Relaxed structures: GeHf2O6

In GeHf2O6, every Hf atom was replaced by C, Ti, Zr or Pb. Each began in the structure of GeHf2O6, and the atoms and the lattice relaxed within its symmetry.

GeTi2O6 (C222), relaxed in PBE (GPAW):
{"group": "C222", "cell": {"a": 5.708, "b": 9.792, "c": 6.235}, "sites": [["Ge", "2b", 0, 0.5, 0], ["O", "4h", 0, 0.2108, 0.5], ["O", "8l", 0.1819, 0.3973, 0.1637], ["Ti", "4k", 0.25, 0.25, 0.3297]]}

GeTi2O6 (C222), held on the lattice of GeHf2O6, relaxed in PBE (GPAW):
{"group": "C222", "cell": {"a": 6.074, "b": 10.191, "c": 6.57}, "sites": [["Ge", "2b", 0, 0.5, 0], ["O", "4h", 0, 0.2233, 0.5], ["O", "8l", 0.1628, 0.391, 0.1637], ["Ti", "4k", 0.25, 0.25, 0.3314]]}
